Relaxed structures: WO3

Films of WO3 with (11-20) faces were cut to different thicknesses. Each has the bulk's composition, and bare surfaces. The in-plane lattice was held at the bulk's, and all atoms relaxed.

The (11-20) surface of WO3 (P6/mmm), 5.0 Å film, relaxed in r2SCAN:
16
Lattice="3.7969 0 0 0 12.7851 0 0 0 16.7211" pbc="T T F"
O 1.898 0 5.824
W 0 0 6.376
O 0 3.895 6.696
O 0 8.89 6.696
O 0 1.356 7.437
O 0 11.429 7.437
W 0 3.196 8.361
O 1.898 3.196 8.361
W 0 9.589 8.361
O 1.898 9.589 8.361
O 0 5.036 9.284
O 0 7.749 9.284
O 0 2.498 10.025
O 0 10.287 10.025
W 0 6.393 10.345
O 1.898 6.393 10.897

The (11-20) surface of WO3 (P6/mmm), 8.7 Å film, relaxed in r2SCAN:
28
Lattice="3.7969 0 0 0 12.7851 0 0 0 20.4423" pbc="T T F"
O 0 1.926 6.775
O 0 10.859 6.775
O 1.898 0 7.054
W 0 0 7.405
O 1.898 3.166 8.191
O 1.898 9.619 8.191
W 0 3.015 8.377
W 0 9.77 8.377
O 0 4.976 8.83
O 0 7.809 8.83
O 0 1.126 8.917
O 0 11.659 8.917
O 0 3.03 10.221
W 0 6.393 10.221
O 1.898 6.393 10.221
O 0 9.755 10.221
O 0 1.126 11.525
O 0 11.659 11.525
O 0 4.976 11.612
O 0 7.809 11.612
W 0 3.015 12.065
W 0 9.77 12.065
O 1.898 3.166 12.251
O 1.898 9.619 12.251
W 0 0 13.037
O 1.898 0 13.388
O 0 1.926 13.668
O 0 10.859 13.668

The (11-20) surface of WO3 (P6/mmm), 12.4 Å film, relaxed in r2SCAN:
40
Lattice="3.7969 0 0 0 12.7851 0 0 0 24.1634" pbc="T T F"
O 0 1.915 6.782
O 0 10.87 6.782
O 1.898 0 7.057
W 0 0 7.411
O 1.898 3.093 8.226
O 1.898 9.692 8.226
W 0 2.975 8.393
W 0 9.811 8.393
O 0 4.885 8.767
O 0 7.9 8.767
O 0 1.094 8.936
O 0 11.691 8.936
O 1.898 6.393 9.996
W 0 6.393 10.105
O 0 2.865 10.267
O 0 9.92 10.267
O 0 5.062 11.456
O 0 7.723 11.456
W 0 3.196 12.082
O 1.898 3.196 12.082
W 0 9.589 12.082
O 1.898 9.589 12.082
O 0 1.331 12.707
O 0 11.454 12.707
O 0 3.527 13.896
O 0 9.258 13.896
W 0 0 14.059
O 1.898 0 14.168
O 0 5.298 15.227
O 0 7.487 15.227
O 0 1.508 15.397
O 0 11.277 15.397
W 0 3.418 15.771
W 0 9.367 15.771
O 1.898 3.299 15.938
O 1.898 9.486 15.938
W 0 6.393 16.752
O 1.898 6.393 17.107
O 0 4.478 17.381
O 0 8.307 17.381

The (11-20) surface of WO3 (P6/mmm), 12.4 Å film, relaxed in PBE:
40
Lattice="3.826 0 0 0 12.8904 0 0 0 24.1634" pbc="T T F"
O 0 1.931 6.741
O 0 10.959 6.741
O 1.913 0 7.016
W 0 0 7.371
O 1.913 3.115 8.202
O 1.913 9.776 8.202
W 0 2.998 8.364
W 0 9.893 8.364
O 0 4.922 8.737
O 0 7.968 8.737
O 0 1.1 8.911
O 0 11.79 8.911
O 1.913 6.445 9.979
W 0 6.445 10.086
O 0 2.886 10.253
O 0 10.004 10.253
O 0 5.101 11.443
O 0 7.79 11.443
W 0 3.223 12.082
O 1.913 3.223 12.082
W 0 9.668 12.082
O 1.913 9.668 12.082
O 0 1.345 12.72
O 0 11.546 12.72
O 0 3.559 13.91
O 0 9.332 13.91
W 0 0 14.077
O 1.913 0 14.184
O 0 5.345 15.252
O 0 7.545 15.252
O 0 1.523 15.426
O 0 11.367 15.426
W 0 3.447 15.8
W 0 9.443 15.8
O 1.913 3.33 15.961
O 1.913 9.56 15.961
W 0 6.445 16.792
O 1.913 6.445 17.148
O 0 4.514 17.422
O 0 8.377 17.422
